Relaxed structures: MgNbGa2

One point defect at a time was put into MgNbGa2: Mg vacancy; Nb vacancy. The perfect cell has 32 atoms. Its lattice was held, and the atoms relaxed.

MgNbGa2 (P4/mmm), relaxed in PBEsol:
{"group": "P4/mmm", "cell": {"a": 4.107, "c": 3.847}, "sites": [["Ga", "2e", 0, 0.5, 0.5], ["Mg", "1a", 0, 0, 0], ["Nb", "1c", 0.5, 0.5, 0]]}

A neutral Mg vacancy in MgNbGa2 (P4/mmm), 32-atom cell, relaxed in r2SCAN:
{"group": "I4/mmm", "cell": {"a": 8.229, "c": 15.547}, "sites": [["Ga", "16n", 0, 0.2397, 0.1208], ["Ga", "16n", 0, 0.2504, 0.3753], ["Mg", "2b", 0, 0, 0.5], ["Mg", "4c", 0, 0.5, 0], ["Mg", "4d", 0, 0.5, 0.25], ["Mg", "4e", 0, 0, 0.2514], ["Nb", "8f", 0.25, 0.25, 0.25], ["Nb", "8h", 0.2492, 0.2492, 0]]}

A neutral Mg vacancy in MgNbGa2 (P4/mmm), 32-atom cell, relaxed in PBEsol:
{"group": "I4/mmm", "cell": {"a": 8.214, "c": 15.388}, "sites": [["Ga", "16n", 0, 0.2392, 0.1206], ["Ga", "16n", 0, 0.2508, 0.3752], ["Mg", "2b", 0, 0, 0.5], ["Mg", "4c", 0, 0.5, 0], ["Mg", "4d", 0, 0.5, 0.25], ["Mg", "4e", 0, 0, 0.2517], ["Nb", "8f", 0.25, 0.25, 0.25], ["Nb", "8h", 0.2494, 0.2494, 0]]}

A neutral Nb vacancy in MgNbGa2 (P4/mmm), 32-atom cell, relaxed in r2SCAN:
{"group": "I4/mmm", "cell": {"a": 8.229, "c": 15.547}, "sites": [["Ga", "16n", 0, 0.2435, 0.3723], ["Ga", "16n", 0, 0.2539, 0.1219], ["Mg", "8f", 0.25, 0.25, 0.25], ["Mg", "8h", 0.233, 0.233, 0.5], ["Nb", "2a", 0, 0, 0], ["Nb", "4c", 0, 0.5, 0], ["Nb", "4d", 0, 0.5, 0.25], ["Nb", "4e", 0, 0, 0.2397]]}

A neutral Nb vacancy in MgNbGa2 (P4/mmm), 32-atom cell, relaxed in PBEsol:
{"group": "I4/mmm", "cell": {"a": 8.214, "c": 15.388}, "sites": [["Ga", "16n", 0, 0.2437, 0.3723], ["Ga", "16n", 0, 0.2538, 0.1218], ["Mg", "8f", 0.25, 0.25, 0.25], ["Mg", "8h", 0.2336, 0.2336, 0.5], ["Nb", "2a", 0, 0, 0], ["Nb", "4c", 0, 0.5, 0], ["Nb", "4d", 0, 0.5, 0.25], ["Nb", "4e", 0, 0, 0.2394]]}
